Relaxed structures from a DFT study of InGaZnO4 (R3m) with Nb on 6.25% of the Zn sites (7.7×10²⁰ cm⁻³); crystal with Ga and Zn in separate layers, periodic array of neutral dopants, at the undoped r2SCAN lattice

They can include metastable forms, forms that only their symmetry keeps from distorting, and reference structures, such as a clean host or a free molecule. Many lattices were held, and may come from another functional.

A doped cell (16 Ga, 16 In, 1 Nb, 64 O and 15 Zn atoms, net moment 1.5 μB), relaxed in r2SCAN on the undoped crystal's lattice:
112
Lattice="-6.6213 3.8228 8.5883 6.6213 3.8228 8.5883 0 7.6456 -8.5883" pbc="T T T"
O 0 7.653 -6.075
O 0 3.832 -4.11
O -1.647 6.685 -4.11
O 1.647 6.685 -4.11
O -3.298 9.566 -4.109
O 0 9.586 -4.122
O 3.298 9.566 -4.109
In 0 7.667 -3.085
O 0 5.734 -1.965
O -1.646 8.589 -1.986
O 1.646 8.589 -1.986
Zn -1.712 8.661 -0.033
Zn 1.712 8.661 -0.033
Nb 0 5.734 0.082
O 0 1.914 0.545
O -1.679 4.765 0.508
O 1.679 4.765 0.508
O -3.309 7.644 0.545
O 3.309 7.644 0.545
O 0 7.673 0.508
O -4.968 10.512 0.551
O -1.66 10.525 0.558
O 1.66 10.525 0.558
O 4.968 10.512 0.551
O 0 5.734 2.335
Ga 0 1.917 2.52
O -1.659 2.879 2.476
O 1.659 2.879 2.476
O -3.302 5.725 2.476
O 3.302 5.725 2.476
Ga -3.306 7.643 2.52
Ga 3.306 7.643 2.52
O -4.959 8.598 2.513
O -1.643 8.598 2.476
O 1.643 8.598 2.476
O 4.959 8.598 2.513
Ga -4.967 10.512 2.519
Ga -1.657 10.519 2.532
Ga 1.657 10.519 2.532
Ga 4.967 10.512 2.519
O -3.313 11.467 2.518
O 0 11.468 2.507
O 3.313 11.467 2.518
Ga -1.685 4.761 2.598
Ga 1.685 4.761 2.598
Ga 0 7.68 2.598
O -4.951 4.785 4.479
O -1.62 4.799 4.498
O 1.62 4.799 4.498
O 4.951 4.785 4.479
O -3.286 7.631 4.467
O 0 7.605 4.498
O 3.286 7.631 4.467
O -1.654 10.497 4.479
O 1.654 10.497 4.479
O 0 13.38 4.481
In -4.948 8.591 5.503
In 4.948 8.591 5.503
In -3.309 11.469 5.539
In 3.309 11.469 5.539
In -1.654 2.867 5.568
In 1.654 2.867 5.568
In -3.31 5.735 5.568
In 0 5.734 5.649
In 3.31 5.735 5.568
In -1.656 8.6 5.568
In 1.656 8.6 5.568
In 0 11.468 5.551
O -3.307 3.825 6.611
O 0 3.807 6.635
O 3.307 3.825 6.611
O -4.972 6.705 6.603
O -1.669 6.698 6.635
O 1.669 6.698 6.635
O 4.972 6.705 6.603
O -3.326 9.555 6.603
O 0 9.553 6.611
O 3.326 9.555 6.603
O -1.661 12.421 6.604
O 1.661 12.421 6.604
Zn -3.316 3.82 8.576
Zn 0 3.829 8.601
Zn 3.316 3.82 8.576
Zn -4.943 6.611 8.555
Zn 4.943 6.611 8.555
Zn -1.65 6.687 8.601
Zn 1.65 6.687 8.601
Zn -3.231 9.576 8.555
Zn 0 9.563 8.576
Zn 3.231 9.576 8.555
Zn -1.645 12.43 8.568
Zn 1.645 12.43 8.568
Zn 0 15.28 8.568
O -3.302 5.724 9.147
O 0 5.734 9.147
O 3.302 5.724 9.147
O -1.642 8.599 9.147
O 1.642 8.599 9.147
O 0 11.47 9.139
Ga -3.306 5.73 11.121
Ga 0 5.734 11.121
Ga 3.306 5.73 11.121
O -1.656 6.69 11.095
O 1.656 6.69 11.095
Ga -1.649 8.599 11.121
Ga 1.649 8.599 11.121
O 0 9.56 11.107
Ga 0 11.47 11.107
In -1.656 6.69 14.139
In 1.656 6.69 14.139
In 0 9.556 14.127
O 0 7.653 15.192
